Relaxed structures: Au3VSe4

In Au3VSe4, every V atom was replaced by As, Nb, Sb or Ta. Each began in the structure of Au3VSe4, and the atoms and the lattice relaxed within its symmetry.

Au3VSe4 (P-43m), relaxed in LDA (GPAW):
{"group": "P-43m", "cell": {"a": 5.892}, "sites": [["Au", "3c", 0, 0.5, 0.5], ["Se", "4e", 0.2633, 0.2633, 0.2633], ["V", "1b", 0.5, 0.5, 0.5]]}

Au3VSe4 (P-43m), relaxed in SCAN (VASP):
{"group": "P-43m", "cell": {"a": 5.91}, "sites": [["Au", "3c", 0, 0.5, 0.5], ["Se", "4e", 0.2637, 0.2637, 0.2637], ["V", "1b", 0.5, 0.5, 0.5]]}

Au3AsSe4 (P-43m), unstable to distortion according to a learned potential, relaxed in r2SCAN (our DFT code):
{"group": "P-43m", "cell": {"a": 5.641}, "sites": [["As", "1b", 0.5, 0.5, 0.5], ["Au", "3c", 0, 0.5, 0.5], ["Se", "4e", 0.2048, 0.2048, 0.2048]]}

Au3AsSe4 (P-43m), unstable to distortion according to a learned potential, relaxed in PBEsol (our DFT code):
{"group": "P-43m", "cell": {"a": 5.519}, "sites": [["As", "1b", 0.5, 0.5, 0.5], ["Au", "3c", 0, 0.5, 0.5], ["Se", "4e", 0.1928, 0.1928, 0.1928]]}

Au3AsSe4 (P-43m), unstable to distortion according to a learned potential, relaxed in SCAN (VASP):
{"group": "P-43m", "cell": {"a": 5.588}, "sites": [["As", "1b", 0.5, 0.5, 0.5], ["Au", "3c", 0, 0.5, 0.5], ["Se", "4e", 0.2057, 0.2057, 0.2057]]}

Au3AsSe4 (P-43m), unstable to distortion according to a learned potential, relaxed in HSE06 (our DFT code):
{"group": "P-43m", "cell": {"a": 5.652}, "sites": [["As", "1b", 0.5, 0.5, 0.5], ["Au", "3c", 0, 0.5, 0.5], ["Se", "4e", 0.209, 0.209, 0.209]]}

Au3AsSe4 (P-43m), unstable to distortion according to a learned potential, relaxed in LDA (SIESTA):
{"group": "P-43m", "cell": {"a": 5.525}, "sites": [["As", "1b", 0.5, 0.5, 0.5], ["Au", "3c", 0, 0.5, 0.5], ["Se", "4e", 0.1922, 0.1922, 0.1922]]}

Au3NbSe4 (P-43m), relaxed in r2SCAN (our DFT code):
{"group": "P-43m", "cell": {"a": 6.061}, "sites": [["Au", "3c", 0, 0.5, 0.5], ["Nb", "1b", 0.5, 0.5, 0.5], ["Se", "4e", 0.261, 0.261, 0.261]]}

Au3NbSe4 (P-43m), relaxed in PBEsol (our DFT code):
{"group": "P-43m", "cell": {"a": 5.994}, "sites": [["Au", "3c", 0, 0.5, 0.5], ["Nb", "1b", 0.5, 0.5, 0.5], ["Se", "4e", 0.2588, 0.2588, 0.2588]]}

Au3NbSe4 (P-43m), relaxed in SCAN (VASP):
{"group": "P-43m", "cell": {"a": 5.961}, "sites": [["Au", "3c", 0, 0.5, 0.5], ["Nb", "1b", 0.5, 0.5, 0.5], ["Se", "4e", 0.2572, 0.2572, 0.2572]]}

Au3NbSe4 (P-43m), relaxed in HSE06 (our DFT code):
{"group": "P-43m", "cell": {"a": 6.096}, "sites": [["Au", "3c", 0, 0.5, 0.5], ["Nb", "1b", 0.5, 0.5, 0.5], ["Se", "4e", 0.2645, 0.2645, 0.2645]]}

Au3NbSe4 (P-43m), relaxed in LDA (SIESTA):
{"group": "P-43m", "cell": {"a": 5.97}, "sites": [["Au", "3c", 0, 0.5, 0.5], ["Nb", "1b", 0.5, 0.5, 0.5], ["Se", "4e", 0.255, 0.255, 0.255]]}

Au3SbSe4 (P-43m), unstable to distortion according to a learned potential, relaxed in PBEsol (our DFT code):
{"group": "P-43m", "cell": {"a": 5.614}, "sites": [["Au", "3c", 0, 0.5, 0.5], ["Sb", "1b", 0.5, 0.5, 0.5], ["Se", "4e", 0.1908, 0.1908, 0.1908]]}

Au3SbSe4 (P-43m), unstable to distortion according to a learned potential, relaxed in SCAN (VASP):
{"group": "P-43m", "cell": {"a": 5.65}, "sites": [["Au", "3c", 0, 0.5, 0.5], ["Sb", "1b", 0.5, 0.5, 0.5], ["Se", "4e", 0.1966, 0.1966, 0.1966]]}

Au3SbSe4 (P-43m), unstable to distortion according to a learned potential, relaxed in HSE06 (our DFT code):
{"group": "P-43m", "cell": {"a": 5.733}, "sites": [["Au", "3c", 0, 0.5, 0.5], ["Sb", "1b", 0.5, 0.5, 0.5], ["Se", "4e", 0.2045, 0.2045, 0.2045]]}

Au3SbSe4 (P-43m), unstable to distortion according to a learned potential, relaxed in LDA (SIESTA):
{"group": "P-43m", "cell": {"a": 5.622}, "sites": [["Au", "3c", 0, 0.5, 0.5], ["Sb", "1b", 0.5, 0.5, 0.5], ["Se", "4e", 0.1906, 0.1906, 0.1906]]}

Au3TaSe4 (P-43m), relaxed in SCAN (VASP):
{"group": "P-43m", "cell": {"a": 5.976}, "sites": [["Au", "3c", 0, 0.5, 0.5], ["Se", "4e", 0.2592, 0.2592, 0.2592], ["Ta", "1b", 0.5, 0.5, 0.5]]}
